Zr3C2 (P-3m1)

The starting structure is a calculated one from the Alexandria database (agm003194977).

Structure relaxed by r2SCAN in a DFT program. Relaxed separately: the hybrid HSE06.

Computing times, on virtual CPUs of a shared AMD EPYC server
Method | k-points | One run
r2SCAN | 12×12×5 | 27 s on 1 CPU
r2SCAN+SOC | 12×12×5 | 56 s on 1 CPU
HSE06 | 10×10×4 | 51 s on 2 CPUs
One run is the wall time to compute the 5-atom cell from scratch, at fixed geometry with those k-points, plus any analysis of its bands, orbitals and charges, which differs between methods.

The formation energy's elemental references include diamond-cubic C. The plasma energy is the unscreened one, from the bands' slopes on the Fermi surface, which was sampled on a fine grid of its own, and not on the k-mesh. It is not the plasmon's energy, which is shifted by transitions between bands. Among metals that have been measured, Drude fits to optical data mostly come within 10% of such values for simple and noble metals. They are up to about 40% lower for transition metals and their compounds, and lower still for strongly correlated ones. The mean over directions is a root mean square, and can be far from the value in any one direction: here the values in the basal plane and along c differ by a factor of up to 1.6. The resistivity is only the part that phonons cause in a perfect, ordered crystal, by the Boltzmann equation with harmonic phonons and no thermal expansion. In tests, half of 74 compounds measured 1.1 to 2 times r2SCAN's value, or 1.2 to 2.1 times PBEsol's, in part from their defects. A quarter measured more, carbides often several times as much, and a few about a third less than was computed. The mean over directions is the inverse of the mean conductivity, and is near a polycrystal's value. HSE06 tends to make a metal's bands too wide and its moments too large, so a GGA is often nearer to measurement.

{"space_group": "P-3m1 (No. 164)", "abc_angstrom": [3.349, 3.349, 8.102], "angles": [90, 90, 120], "sites": [["C", "2d", 0.6667, 0.3333, 0.1741], ["Zr", "1a", 0, 0, 0], ["Zr", "2d", 0.3333, 0.6667, 0.318]]}

Method | Formation energy (eV/atom) | Volume per atom (Å³) | Resistivity from phonons at 300 K (mean over directions), in μΩ cm | Drude plasma energy (mean over directions), in eV
r2SCAN | −0.898 | 15.74 | 38.7 | 3.43
HSE06 | −0.874 | 15.54 | n/a | n/a

It has no band gap in r2SCAN, and the states at the Fermi level are mainly Zr d. It has none in HSE06 either.

At 0 K, r2SCAN finds no imaginary vibration in a supercell of 250 atoms.